Orthorhombic CoCuTi2 from first principles

CoCuTi2 was modelled from CoCuAl2 (Imm2) by replacing Al by Ti.

Structure relaxed by PBEsol in our DFT code. Relaxed separately: the hybrid HSE06 (our DFT code) and the machine-learned potential MACE-MPA-0.

Computing times, on virtual CPUs of a shared AMD EPYC server
Method | k-points | One run
PBEsol (our DFT code) | 11×11×11 | 46 s on 1 CPU
r2SCAN (our DFT code) | 11×11×11 | 45 s on 1 CPU
HSE12s (our DFT code) | 9×9×9 | 1.8 min on 4 CPUs
HSE06 (our DFT code) | 9×9×9 | 84 s on 4 CPUs
RPA@r2SCAN (VASP) | n/a | not given
MACE-MPA-0 | n/a | under 1 s on 1 CPU
One run is the wall time to compute the 4-atom cell from scratch, at fixed geometry with those k-points, plus any analysis of its bands, orbitals and charges, which differs between methods. The RPA's time for a cell covers about twenty starts of its program, on the primitive cell and several k-meshes, which count as one run.

The cell's proportions changed by 24% as it relaxed. The properties listed below are for a state with no moment on Co. HSE06 tends to make a metal's bands too wide and its moments too large, so a GGA is often nearer to measurement. The density of states is a broadened average over interpolated bands, and can be 20% or more from the value at the Fermi level itself.

Formation energy (eV/atom): PBEsol gives −0.142, HSE06 gives 0.057, MACE-MPA-0 gives −0.139
Volume per atom (Å³): PBEsol gives 13.31, HSE06 gives 13.68, MACE-MPA-0 gives 13.87
Bulk modulus (GPa): PBEsol gives 159, MACE-MPA-0 gives 128
Density of states at E_F (states/eV per atom): PBEsol gives 0.92, HSE06 gives 0.33
Shear modulus (GPa): PBEsol gives 32, MACE-MPA-0 gives 29
Debye temperature from elasticity (K): PBEsol gives 309, MACE-MPA-0 gives 298

It has no band gap in PBEsol, and the states at the Fermi level are mainly Ti d and Co d. It has none in HSE12s or HSE06 either.

At 0 K, PBEsol finds no imaginary vibration at the zone centre, though MACE-MPA-0 finds it unstable, with imaginary vibration in a supercell of 64 atoms (down to 50i cm⁻¹). The RPA's numerical error is about 5 meV per atom in a crystal with a clear gap and 15 in one without, or at times three times that, so it doesn't resolve smaller differences. Its formation energies count from magnetic elements whose own energies can be 0.1 to 0.2 eV per atom off. In RPA@r2SCAN (VASP), at the PBEsol geometry and so with some strain energy, this crystal's formation energy from the elements is −0.070 eV/atom.

The crystal is orthorhombic (Imm2). Its primitive cell in POSCAR format:
CoCuTi2
1.0
-3.0264 0 0
0 4.0942 0
1.5132 -2.0471 -4.2968
Ti Co Cu
2 1 1
Direct
0.5024 0.5024 0.0049
0.2722 0.7722 0.5445
0.9973 0.9973 0.9946
0.7352 0.2352 0.4704